Relaxed structures: MgAg2GeS4

In MgAg2GeS4, one Ge atom in 4 was replaced by Si, Sn or Sb. All runs used one cell of 32 atoms, in which the atoms and the lattice relaxed.

MgAg2GeS4 (Pmn21), relaxed in HSE06:
{"group": "Pmn2_1", "cell": {"a": 7.724, "b": 7.104, "c": 6.59}, "sites": [["Ag", "4b", 0.2431, 0.8275, 0.9982], ["Ge", "2a", 0, 0.3304, 0.9848], ["Mg", "2a", 0, 0.6451, 0.4795], ["S", "2a", 0, 0.3358, 0.3215], ["S", "2a", 0, 0.6177, 0.8538], ["S", "4b", 0.2357, 0.1742, 0.8833]]}

MgAg2GeS4 (Pmn21), relaxed in r2SCAN0:
{"group": "Pmn2_1", "cell": {"a": 7.665, "b": 7.095, "c": 6.565}, "sites": [["Ag", "4b", 0.2417, 0.828, 0.9983], ["Ge", "2a", 0, 0.3294, 0.9849], ["Mg", "2a", 0, 0.6448, 0.4795], ["S", "2a", 0, 0.3365, 0.3206], ["S", "2a", 0, 0.6147, 0.8531], ["S", "4b", 0.2359, 0.1738, 0.884]]}

Si substituting for Ge in MgAg2GeS4 (Pmn21), 1 in 4, relaxed in r2SCAN:
32
Lattice="0 7.0527 6.5663 0 -7.0616 6.5758 7.6555 0.0045 -6.5711" pbc="T T T"
Ag 5.703 1.238 -3.275
S 5.652 -1.204 -2.518
Ag 1.829 -1.244 0.008
Ag 5.841 -1.213 -0.003
Mg 3.844 2.5 0.134
S 5.907 1.242 0.745
S 5.837 -5.86 0.783
S 1.819 1.197 0.779
S 3.839 -2.349 1.162
S 3.817 4.708 1.157
Ag 1.953 1.234 3.296
Ag 5.683 1.228 3.261
Mg 0 -2.519 3.405
Ge 3.828 -2.318 3.383
Ge 3.827 4.739 3.378
S 2.004 -1.209 4.053
S 5.64 -1.198 4.063
S 2.015 5.86 4.058
S 3.826 -4.362 4.247
S 3.829 2.695 4.243
S 0 -4.703 4.464
S 0 2.37 4.544
Ag 1.815 -1.217 6.568
Ag 5.827 -1.249 6.58
Ge 0 -4.747 6.682
Si 0 2.307 6.675
Mg 3.811 2.496 6.705
S 1.748 1.238 7.316
S 0 4.265 7.513
S 0 -2.715 7.572
Ag 1.973 1.223 9.832
Mg 0 -2.516 10.03

Si substituting for Ge in MgAg2GeS4 (Pmn21), 1 in 4, relaxed in PBEsol:
32
Lattice="0 6.9142 6.5063 0 -6.9206 6.5131 7.666 0.0032 -6.5097" pbc="T T T"
Ag 5.716 1.242 -3.249
S 5.659 -1.148 -2.471
Ag 1.85 -1.25 0
Ag 5.836 -1.216 -0.011
Mg 3.848 2.43 0.144
S 5.848 -5.779 0.8
S 1.818 1.139 0.797
S 5.917 1.187 0.762
S 3.848 -2.263 1.124
Ag 5.701 1.237 3.225
Ag 1.95 1.238 3.26
Mg 0 -2.449 3.374
Ge 3.835 -2.26 3.354
Ge 3.831 4.658 3.351
S 2.007 -1.152 4.038
S 5.648 -1.138 4.047
S 2.018 5.779 4.044
S 3.832 -4.323 4.191
S 3.834 2.595 4.188
S 0 -4.648 4.395
S 0 2.277 4.477
Ag 5.816 -1.254 6.509
Ag 1.83 -1.219 6.499
Ge 0 -4.661 6.623
Si 0 2.25 6.615
Mg 3.818 2.427 6.653
S 1.749 1.184 7.272
S 0 4.228 7.418
S 0 -2.61 7.484
S 3.818 -2.266 7.634
Ag 1.965 1.234 9.735
Mg 0 -2.448 9.946

Si substituting for Ge in MgAg2GeS4 (Pmn21), 1 in 4, relaxed in r2SCAN+D3(BJ):
32
Lattice="0 7.0146 6.5292 0 -7.0256 6.5409 7.5909 0.0055 -6.535" pbc="T T T"
Ag 5.644 1.242 -3.265
S 5.611 -1.182 -2.505
Ag 1.797 -1.249 0.002
Ag 5.803 -1.218 -0.01
Mg 3.812 2.487 0.141
S 5.849 1.219 0.74
S 5.78 -5.845 0.778
S 1.811 1.175 0.773
S 3.785 4.688 1.146
S 3.806 -2.332 1.152
Ag 5.621 1.231 3.235
Ag 1.947 1.237 3.27
Mg 0 -2.505 3.396
Ge 3.796 -2.296 3.365
Ge 3.795 4.724 3.359
S 1.98 -1.187 4.03
S 5.6 -1.176 4.041
S 1.991 5.844 4.035
S 3.794 -4.33 4.235
S 3.797 2.69 4.229
S 0 -4.683 4.437
S 0 2.353 4.516
Ag 5.794 -1.254 6.537
Ag 1.788 -1.224 6.525
Ge 0 -4.733 6.647
Si 0 2.283 6.639
Mg 3.779 2.481 6.676
S 1.742 1.214 7.275
S 0 -2.711 7.541
S 0 4.231 7.483
Ag 1.97 1.226 9.77
Mg 0 -2.503 9.984

Si substituting for Ge in MgAg2GeS4 (Pmn21), 1 in 4, relaxed in HSE06:
32
Lattice="0 7.0832 6.5714 0 -7.0931 6.5818 7.6937 0.0049 -6.5766" pbc="T T T"
Ag 5.741 1.231 -3.267
S 5.673 -1.234 -2.526
Ag 1.857 -1.237 0.02
Ag 5.851 -1.205 0.01
Mg 3.865 2.516 0.128
S 5.944 1.272 0.742
S 5.873 -5.86 0.779
S 1.821 1.228 0.774
S 3.858 -2.373 1.168
S 3.836 4.716 1.163
Ag 1.953 1.227 3.31
Ag 5.727 1.22 3.276
Mg 0 -2.536 3.4
Ge 3.847 -2.342 3.386
Ge 3.847 4.746 3.381
S 2.021 -1.239 4.051
S 5.661 -1.229 4.061
S 2.033 5.859 4.055
S 3.844 -4.385 4.243
S 3.85 2.703 4.238
S 0 -4.712 4.472
S 0 2.389 4.548
Ag 1.843 -1.21 6.586
Ag 5.837 -1.242 6.596
Ge 0 -4.754 6.689
Si 0 2.332 6.678
Mg 3.828 2.511 6.705
S 1.749 1.267 7.318
S 0 4.291 7.507
S 0 -2.721 7.567
Ag 1.966 1.215 9.853
Mg 0 -2.534 10.032

Si substituting for Ge in MgAg2GeS4 (Pmn21), 1 in 4, relaxed in r2SCAN0:
32
Lattice="0 7.0761 6.5477 0 -7.0863 6.5584 7.6353 0.0051 -6.5531" pbc="T T T"
Ag 5.689 1.227 -3.256
S 5.631 -1.23 -2.521
Ag 1.825 -1.232 0.02
Ag 5.818 -1.202 0.01
Mg 3.835 2.517 0.128
S 5.894 1.265 0.734
S 5.827 -5.857 0.77
S 1.809 1.224 0.765
S 3.827 -2.373 1.17
S 3.808 4.708 1.164
Ag 1.946 1.222 3.297
Ag 5.67 1.214 3.263
Mg 0 -2.536 3.393
Ge 3.818 -2.332 3.373
Ge 3.818 4.749 3.368
S 2.005 -1.235 4.032
S 5.62 -1.225 4.041
S 2.016 5.856 4.036
S 3.815 -4.359 4.233
S 3.82 2.722 4.227
S 0 -4.705 4.462
S 0 2.391 4.534
Ag 1.818 -1.207 6.564
Ag 5.811 -1.237 6.573
Ge 0 -4.757 6.663
Si 0 2.322 6.654
Mg 3.8 2.512 6.681
S 1.741 1.26 7.287
S 0 -2.741 7.545
S 0 4.268 7.49
Ag 1.965 1.209 9.817
Mg 0 -2.534 9.995

Sn substituting for Ge in MgAg2GeS4 (Pmn21), 1 in 4, relaxed in r2SCAN:
32
Lattice="0 7.105 6.6248 0 -7.0867 6.6054 7.753 -0.0091 -6.6151" pbc="T T T"
Ag 5.698 1.216 -3.342
S 5.679 -1.207 -2.512
Ag 5.8 -1.276 0.003
Ag 1.917 -1.207 -0.023
Mg 3.84 2.503 0.158
S 5.94 -5.864 0.747
S 5.787 1.144 0.84
S 1.813 1.232 0.757
S 3.842 -2.399 1.196
S 3.911 4.697 1.206
Ag 2.055 1.225 3.273
Ge 3.879 -2.336 3.418
Ag 5.719 1.235 3.376
Ge 3.874 4.76 3.428
Mg 0 -2.451 3.489
S 2.074 -1.198 4.103
S 5.719 -1.233 4.075
S 2.034 5.862 4.084
S 3.894 -4.374 4.302
S 0 2.361 4.324
S 3.859 2.722 4.312
S 0 -4.699 4.452
Ag 1.953 -1.267 6.618
Ag 5.836 -1.198 6.592
Ge 0 -4.735 6.681
Sn 0 2.35 6.724
Mg 3.913 2.512 6.773
S 0 -2.673 7.515
S 1.966 1.153 7.455
S 0 4.558 7.658
Mg 0 -2.492 9.981
Ag 2.034 1.244 9.992

Sn substituting for Ge in MgAg2GeS4 (Pmn21), 1 in 4, relaxed in PBEsol:
32
Lattice="0 6.9667 6.56 0 -6.9527 6.545 7.7588 -0.007 -6.5525" pbc="T T T"
Ag 5.726 1.22 -3.318
S 5.683 -1.15 -2.464
Ag 5.806 -1.279 0
Ag 1.919 -1.216 -0.025
Mg 3.845 2.438 0.156
S 5.941 -5.786 0.764
S 1.817 1.174 0.771
S 5.795 1.09 0.856
S 3.845 -2.311 1.154
S 3.914 4.649 1.162
Ag 2.033 1.227 3.234
Ag 5.738 1.237 3.335
Ge 3.881 -2.282 3.387
Ge 3.877 4.678 3.395
Mg 0 -2.388 3.474
S 5.721 -1.177 4.064
S 2.076 -1.143 4.089
S 2.038 5.783 4.072
S 3.899 -4.342 4.236
S 3.86 2.617 4.244
S 0 2.284 4.259
S 0 -4.654 4.385
Ag 5.839 -1.209 6.527
Ge 0 -4.662 6.623
Ag 1.953 -1.272 6.552
Sn 0 2.297 6.666
Mg 3.913 2.445 6.709
S 0 -2.579 7.427
S 1.964 1.097 7.408
S 0 4.52 7.575
Mg 0 -2.42 9.895
Ag 2.02 1.244 9.888

Sn substituting for Ge in MgAg2GeS4 (Pmn21), 1 in 4, relaxed in r2SCAN+D3(BJ):
32
Lattice="0 7.067 6.5922 0 -7.0449 6.5688 7.6895 -0.011 -6.5805" pbc="T T T"
Ag 5.636 1.22 -3.335
S 5.638 -1.185 -2.5
Ag 5.761 -1.276 -0.004
Ag 1.896 -1.212 -0.033
Mg 3.809 2.487 0.167
S 5.886 -5.847 0.74
S 5.733 1.123 0.839
S 1.804 1.209 0.752
S 3.81 -2.384 1.187
S 3.88 4.672 1.199
Ag 2.053 1.231 3.246
Ge 3.847 -2.312 3.401
Ag 5.661 1.24 3.356
Ge 3.843 4.744 3.413
Mg 0 -2.432 3.477
S 2.051 -1.174 4.081
S 5.681 -1.212 4.05
S 2.009 5.844 4.062
S 3.864 -4.339 4.291
S 0 2.342 4.298
S 3.826 2.717 4.302
S 0 -4.674 4.423
Ag 5.794 -1.201 6.547
Ge 0 -4.715 6.644
Ag 1.928 -1.265 6.576
Sn 0 2.331 6.69
Mg 3.88 2.498 6.747
S 1.956 1.134 7.419
S 0 -2.663 7.482
S 0 4.529 7.628
Mg 0 -2.477 9.933
Ag 2.029 1.251 9.936

Sn substituting for Ge in MgAg2GeS4 (Pmn21), 1 in 4, relaxed in HSE06:
32
Lattice="0 7.1374 6.6284 0 -7.1213 6.6115 7.7882 -0.008 -6.6199" pbc="T T T"
Ag 5.748 1.21 -3.33
S 5.699 -1.24 -2.52
Ag 5.823 -1.267 0.016
Ag 1.927 -1.203 -0.008
Mg 3.857 2.523 0.149
S 5.972 -5.868 0.744
S 5.822 1.177 0.829
S 1.816 1.262 0.752
S 3.862 -2.418 1.198
S 3.926 4.712 1.207
Ag 2.04 1.218 3.29
Ge 3.897 -2.36 3.419
Ag 5.761 1.229 3.383
Ge 3.891 4.769 3.427
Mg 0 -2.473 3.488
S 5.736 -1.263 4.074
S 2.089 -1.232 4.1
S 2.052 5.867 4.082
S 3.911 -4.398 4.293
S 0 2.388 4.337
S 3.877 2.731 4.302
S 0 -4.714 4.463
Ag 1.965 -1.259 6.636
Ag 5.862 -1.195 6.612
Ge 0 -4.748 6.688
Sn 0 2.371 6.728
Mg 3.931 2.531 6.769
S 1.966 1.185 7.449
S 0 -2.689 7.518
S 0 4.571 7.657
Mg 0 -2.508 9.987
Ag 2.027 1.237 10.003

Sn substituting for Ge in MgAg2GeS4 (Pmn21), 1 in 4, relaxed in r2SCAN0:
32
Lattice="0 7.1293 6.6056 0 -7.1107 6.586 7.7295 -0.0093 -6.5958" pbc="T T T"
Ag 5.684 1.205 -3.319
S 5.656 -1.234 -2.516
Ag 5.785 -1.265 0.014
Ag 1.908 -1.194 -0.011
Mg 3.828 2.522 0.153
S 5.927 -5.861 0.735
S 1.802 1.259 0.745
S 5.775 1.171 0.823
S 3.831 -2.42 1.202
S 3.899 4.7 1.212
Ag 2.046 1.215 3.277
Ge 3.868 -2.349 3.406
Ag 5.704 1.224 3.375
Ge 3.862 4.771 3.416
Mg 0 -2.469 3.472
S 5.696 -1.259 4.051
S 2.073 -1.225 4.08
S 2.034 5.861 4.061
S 3.881 -4.369 4.286
S 0 2.384 4.324
S 3.849 2.751 4.296
S 0 -4.701 4.449
Ag 1.945 -1.255 6.61
Ag 5.822 -1.185 6.585
Ge 0 -4.746 6.659
Sn 0 2.361 6.702
Mg 3.902 2.532 6.748
S 1.954 1.181 7.419
S 0 -2.703 7.493
S 0 4.547 7.631
Mg 0 -2.51 9.949
Ag 2.025 1.234 9.971

Sb substituting for Ge in MgAg2GeS4 (Pmn21), 1 in 4, spin-polarized, relaxed in r2SCAN:
32
Lattice="0 7.1038 6.5952 0 -7.1016 6.5929 7.8233 -0.0011 -6.5941" pbc="T T T"
Ag 5.776 1.224 -3.315
S 5.721 -1.211 -2.504
Ag 5.831 -1.305 0.016
Ag 1.943 -1.188 -0.022
Mg 3.825 2.508 0.141
S 6.018 -5.852 0.754
S 5.689 1.088 0.848
S 1.805 1.251 0.755
S 3.853 -2.408 1.185
S 3.97 4.694 1.186
Ag 2.047 1.225 3.279
Ge 3.914 -2.343 3.406
Ag 5.773 1.241 3.362
Ge 3.91 4.76 3.407
Mg 0 -2.432 3.475
S 2.102 -1.21 4.09
S 5.763 -1.246 4.055
S 2.06 5.857 4.057
S 3.937 -4.385 4.28
S 0 2.372 4.323
S 3.886 2.718 4.281
S 0 -4.702 4.416
Ag 1.992 -1.304 6.61
Ag 5.88 -1.187 6.573
Ge 0 -4.737 6.652
Mg 3.998 2.51 6.735
Sb 0 2.292 6.78
S 2.135 1.089 7.442
S 0 -2.667 7.479
S 0 4.617 7.609
Mg 0 -2.493 9.953
Ag 2.051 1.242 9.956

Sb substituting for Ge in MgAg2GeS4 (Pmn21), 1 in 4, spin-polarized, relaxed in PBEsol:
32
Lattice="0 6.9653 6.5625 0 -6.9572 6.5538 7.803 -0.004 -6.5582" pbc="T T T"
Ag 5.768 1.22 -3.333
S 5.695 -1.146 -2.453
Ag 5.802 -1.289 0.016
Ag 1.926 -1.218 -0.034
Mg 3.843 2.433 0.149
S 5.986 -5.781 0.755
S 1.817 1.18 0.76
S 5.744 1.052 0.885
S 3.844 -2.324 1.159
S 3.959 4.637 1.164
Ag 2.035 1.224 3.225
Ge 3.904 -2.289 3.393
Ag 5.77 1.235 3.351
Ge 3.898 4.672 3.397
Mg 0 -2.355 3.513
S 5.756 -1.192 4.062
S 2.108 -1.141 4.105
S 2.047 5.769 4.067
S 3.93 -4.352 4.239
S 0 2.285 4.211
S 3.873 2.609 4.243
Ag 5.877 -1.214 6.525
Ge 0 -4.661 6.617
Ag 2.001 -1.285 6.574
Sb 0 2.299 6.701
Mg 3.96 2.437 6.708
S 0 -2.564 7.395
S 2.059 1.056 7.443
S 0 4.611 7.618
Mg 0 -2.42 9.865
Ag 2.033 1.239 9.909
S 0 2.315 10.936

Sb substituting for Ge in MgAg2GeS4 (Pmn21), 1 in 4, spin-polarized, relaxed in r2SCAN+D3(BJ):
32
Lattice="0 7.0643 6.5584 0 -7.0604 6.5543 7.7655 -0.0019 -6.5563" pbc="T T T"
Ag 5.729 1.23 -3.301
S 5.684 -1.189 -2.49
Ag 5.801 -1.315 0.008
Ag 1.925 -1.187 -0.033
Mg 3.794 2.494 0.143
S 5.969 -5.832 0.75
S 5.634 1.063 0.839
S 1.797 1.23 0.752
S 3.821 -2.393 1.173
S 3.944 4.669 1.175
Ag 2.037 1.232 3.256
Ag 5.728 1.246 3.335
Ge 3.884 -2.321 3.386
Ge 3.881 4.742 3.388
Mg 0 -2.408 3.459
S 5.727 -1.225 4.027
S 2.038 5.838 4.029
S 2.082 -1.187 4.066
S 3.908 -4.354 4.261
S 0 2.353 4.316
S 3.857 2.708 4.263
S 0 -4.671 4.385
Ag 5.84 -1.185 6.524
Ge 0 -4.717 6.614
Ag 1.965 -1.313 6.565
Mg 3.971 2.496 6.7
Sb 0 2.267 6.762
S 2.132 1.065 7.395
S 0 -2.659 7.452
S 0 4.592 7.57
Mg 0 -2.482 9.912
Ag 2.037 1.248 9.891

Sb substituting for Ge in MgAg2GeS4 (Pmn21), 1 in 4, spin-polarized, relaxed in HSE06:
32
Lattice="0 7.1321 6.6006 0 -7.1324 6.601 7.8638 0.0001 -6.6008" pbc="T T T"
Ag 5.823 1.222 -3.304
S 5.748 -1.242 -2.515
Ag 5.857 -1.296 0.026
Ag 1.953 -1.19 -0.009
Mg 3.837 2.528 0.136
S 6.057 -5.856 0.752
S 5.724 1.126 0.833
S 1.807 1.276 0.751
S 3.877 -2.422 1.189
S 3.987 4.711 1.189
Ag 2.041 1.222 3.297
Ge 3.934 -2.363 3.408
Ag 5.809 1.239 3.367
Ge 3.93 4.77 3.408
Mg 0 -2.459 3.476
S 5.784 -1.271 4.054
S 2.116 -1.242 4.086
S 2.08 5.861 4.054
S 3.957 -4.403 4.277
S 0 2.399 4.346
S 3.907 2.729 4.277
S 0 -4.719 4.43
Ag 2.007 -1.296 6.627
Ag 5.911 -1.19 6.592
Ge 0 -4.749 6.662
Mg 4.027 2.528 6.737
Sb 0 2.301 6.786
S 2.14 1.126 7.434
S 0 -2.681 7.484
S 0 4.607 7.608
Mg 0 -2.506 9.962
Ag 2.055 1.239 9.968

Sb substituting for Ge in MgAg2GeS4 (Pmn21), 1 in 4, spin-polarized, relaxed in r2SCAN0:
32
Lattice="0 7.1176 6.5517 0 -7.1225 6.5571 7.8303 0.0025 -6.5544" pbc="T T T"
Ag 5.791 1.224 -3.261
S 5.727 -1.239 -2.511
Ag 5.859 -1.3 0.025
Ag 1.943 -1.171 -0.006
Mg 3.797 2.54 0.125
S 6.04 -5.841 0.753
S 5.644 1.117 0.802
S 1.791 1.279 0.75
S 3.86 -2.411 1.176
S 3.97 4.709 1.173
Ag 2.039 1.221 3.294
Ag 5.779 1.231 3.332
Mg 0 -2.458 3.435
Ge 3.915 -2.349 3.377
Ge 3.915 4.771 3.374
S 5.756 -1.269 4.018
S 2.103 -1.241 4.044
S 2.074 5.851 4.015
S 3.934 -4.374 4.242
S 3.896 2.746 4.239
S 0 -4.709 4.397
S 0 2.387 4.379
Ag 5.887 -1.174 6.549
Ge 0 -4.748 6.615
Ag 1.971 -1.303 6.579
Mg 4.033 2.537 6.679
Sb 0 2.249 6.786
S 2.187 1.114 7.357
S 0 -2.701 7.456
S 0 4.556 7.529
Mg 0 -2.517 9.928
Ag 2.052 1.228 9.886
